InV2CoH6 (Amm2)

InV2CoH6 was built from ScV2CoH6 (Amm2; itself made from ZrCoH3 by substitution) by replacing Sc by In.

Method
We optimised the atoms and lattice with plane-wave LDA, keeping the symmetry. For comparison we relaxed it with the machine-learned potential PET-OMat-S.

Computing times, on virtual CPUs of a shared Intel Xeon (Granite Rapids) server
Method | k-points | One run
LDA | 7×10×10 | 47 s on 2 CPUs
r2SCAN+rVV10 | 7×10×10 | 87 s on 1 CPU
PET-OMat-S | n/a | under 1 s on 1 CPU
One run is the wall time to compute the 10-atom cell from scratch, at fixed geometry with those k-points, plus any analysis of its bands, orbitals and charges, which differs between methods.

An atom moved by 1.3 Å as the cell relaxed, so its bonds may not be those that it was built with. A machine-learned potential finds that this structure, once disturbed, distorts and gains at least 27 meV per atom. The density of states is a broadened average over interpolated bands, and can be 20% or more from the value at the Fermi level itself. The properties listed below are for a state with no moment on Co.

Structure
The crystal is orthorhombic (Amm2). Its primitive cell in extended XYZ format, in Å:
10
Lattice="4.4662 0 0 0 1.5842 5.1785 0 -1.5842 5.1785" pbc="T T T"
H 2.233 0 3.678
H 0.798 0 8.608
H 3.668 0 8.608
H 3.663 0 2.15
H 0.804 0 2.15
H 0 0 5.756
In 2.233 0 6.588
V 2.233 0 9.52
V 0 0 3.898
Co 0 0 0.828

Stability
At 0 K, PET-OMat-S finds it unstable, with imaginary vibration at the zone centre (down to 489i cm⁻¹).

Properties
Property | LDA | PET-OMat-S
Formation energy (eV/atom) | −0.060 | 0.098
Volume per atom (Å³) | 7.33 | 7.89
Density of states at E_F (states/eV per atom) | 0.45 | n/a

It has no band gap in LDA, and the states at the Fermi level are mainly V d and Co d.